Crystal record: Tl2Ga2SeTe3 (Cmcm)

Tl2Ga2SeTe3 was modelled from In2Ga2SeTe3 (Fmm2; itself made from InGaTe2 by substitution) by replacing In by Tl, then rearranging the Se and Te atoms into a pattern of space group Cmcm.

The geometry is from PBE (VASP, 450 eV cutoff) under symmetry constraints. Single-point runs followed with the hybrid HSE06@PBE (GPAW) and SCAN (GPAW). Values from the machine-learned potential PET-OMat-S follow a separate relaxation.

Computing times, on virtual CPUs of a shared server
Method | k-points | One run
PBE (VASP) | 4×3×3 | not given
SCAN (GPAW) | 4×3×3 | 11 min on 8 CPUs
HSE06@PBE (GPAW) | 2×2×2 | 2.4 min on 4 CPUs
PET-OMat-S | n/a | under 1 s on 1 CPU
One run is the wall time to compute the 16-atom cell from scratch, at fixed geometry with those k-points, plus any analysis of its bands, orbitals and charges, which differs between methods.

Spin-orbit coupling is left out of the properties listed below, though the crystal holds Te and Tl.

Band gap (eV): PBE gives 0.58, HSE06@PBE gives 0.97, SCAN gives 0.79
Formation energy (eV/atom): PBE gives −0.411, PET-OMat-S gives −0.424
Volume per atom (Å³): PBE gives 31.27, PET-OMat-S gives 31.43
Harmonic-mean electron mass (m_e): PBE gives 0.549
Harmonic-mean hole mass (m_e): PBE gives 0.54

In PBE the gap is direct in this ordered cell; the valence edge is mainly Te p and Tl s; the conduction edge is mainly Tl p. Local-orbital PBEsol in the program SIESTA disagrees on the band gap, giving 0.33 eV.

At 0 K, PET-OMat-S finds a vibration that is very soft or unstable.

The crystal is orthorhombic, Cmcm (No. 63), with a = 12.000 Å, b = 12.203 Å, c = 6.834 Å. Its sites are Ga 8f (0, 0.2498, 0.507); Se 4c (0, 0.0993, 3/4); Te 4c (0, 0.5778, 1/4), 8g (0.1694, 0.2482, 1/4); Tl 8e (0.2426, 0, 0). Ga has 1 Se at 2.48 and 3 Te at 2.68 to 2.69 Å.